Computed properties of HfAg8 (I4/mmm)

This crystal was modelled from TiCu8 (I4/mmm) by replacing Cu by Ag, then replacing Ti by Hf.

The geometry is from PBEsol (our DFT code, 420 eV cutoff) under symmetry constraints. Values from the hybrid HSE12 (our DFT code), the machine-learned potential SevenNet-0 and r2SCAN (our DFT code) follow a separate relaxation.

Computing times, on virtual CPUs of a shared AMD EPYC server
Method | k-points | One run
PBEsol (our DFT code) | 8×8×8 | 53 s on 1 CPU
r2SCAN (our DFT code) | 8×8×8 | 46 s on 1 CPU
r2SCAN-L (VASP) | 8×8×8 | not given
HSE12 (our DFT code) | 8×8×8 | 64 s on 16 CPUs
SevenNet-0 | n/a | under 1 s on 1 CPU
One run is the wall time to compute the 9-atom cell from scratch, at fixed geometry with those k-points, plus any analysis of its bands, orbitals and charges, which differs between methods.

PBEsol: This metal's shear constants change too much with the k-mesh or smearing to give. HSE12 tends to make a metal's bands too wide and its moments too large, so a GGA is often nearer to measurement. HSE12 is a refit of the screened hybrid HSE06, with more exact exchange. The density of states is a broadened average over interpolated bands, and can be 20% or more from the value at the Fermi level itself.

data_HfAg8
_symmetry_space_group_name_H-M 'I4/mmm'
_symmetry_Int_Tables_number 139
_cell_length_a 8.763
_cell_length_b 8.763
_cell_length_c 4.017
_cell_angle_alpha 90
_cell_angle_beta 90
_cell_angle_gamma 90
loop_
_atom_site_label
_atom_site_fract_x
_atom_site_fract_y
_atom_site_fract_z
Hf1 0 0 0
Ag1 0.3332 0.3332 0
Ag2 0 0.3334 0

At 0 K, PBEsol finds no imaginary vibration at the zone centre. In PBEsol it is unstable against its elements.

Property | Method and value
Formation energy (eV/atom) | PBEsol gives 0.041, SevenNet-0 gives 0.016, r2SCAN gives 0.079
Volume per atom (Å³) | PBEsol gives 17.14, HSE12 gives 18.13, SevenNet-0 gives 18.29, r2SCAN gives 17.73
Bulk modulus (GPa) | PBEsol gives 122, SevenNet-0 gives 93, r2SCAN gives 107
Density of states at E_F (states/eV per atom) | PBEsol gives 0.55, HSE12 gives 0.43, r2SCAN gives 0.53
Highest phonon at Γ (cm⁻¹) | PBEsol gives 153, SevenNet-0 gives 139, r2SCAN gives 144

It has no band gap in PBEsol. It has none in HSE12 either.